Computed properties of Pb4Bi2O9 (P-3m1)

Pb4Bi2O9 was modelled from Ba4Nb2O9 (P-3m1) by replacing Ba by Sr, then replacing Sr by Pb, then replacing Nb by Bi.

Method
VASP relaxed the cell in PBE, with PBE PAW potentials (O, Pb_d, Bi_d), a 520 eV cutoff, Gaussian smearing of 0.1 eV. A copy was also relaxed with the machine-learned potential MACE-MPA-0.

Computing times, on virtual CPUs of a shared server
Method | k-points | One run
PBE (VASP) | 6×6×4 | 4.7 min on 2 CPUs
SCAN (VASP) | 6×6×4 | 4.6 min on 6 CPUs
MACE-MPA-0 | n/a | under 1 s on 1 CPU
One run is the wall time to compute the 15-atom cell from scratch, at fixed geometry with those k-points, plus any analysis of its bands, orbitals and charges, which differs between methods.

A machine-learned potential finds that this structure, once disturbed, distorts and gains at least 94 meV per atom. The density of states is a broadened average over interpolated bands, and can be 20% or more from the value at the Fermi level itself.

Structure
data_Pb4Bi2O9
_symmetry_space_group_name_H-M 'P-3m1'
_symmetry_Int_Tables_number 164
_cell_length_a 6.165
_cell_length_b 6.165
_cell_length_c 7.702
_cell_angle_alpha 90
_cell_angle_beta 90
_cell_angle_gamma 120
loop_
_atom_site_label
_atom_site_fract_x
_atom_site_fract_y
_atom_site_fract_z
O1 0.1544 0.3088 0.3096
O2 0 0.5 0
Bi1 0.3333 0.6667 0.1932
Pb1 0 0 0.5
Pb2 0 0 0
Pb3 0.6667 0.3333 0.2404

Stability
At 0 K, MACE-MPA-0 finds it unstable, with imaginary vibration at the zone centre (down to 159i cm⁻¹).

Properties
Method | Formation energy (eV/atom) | Volume per atom (Å³) | Density of states within 0.4 eV of E_F (states/eV per atom)
PBE | −0.907 | 16.90 | 0.13
MACE-MPA-0 | −1.057 | 17.10 | n/a

It has no band gap in PBE, and the states at the Fermi level are mainly O p.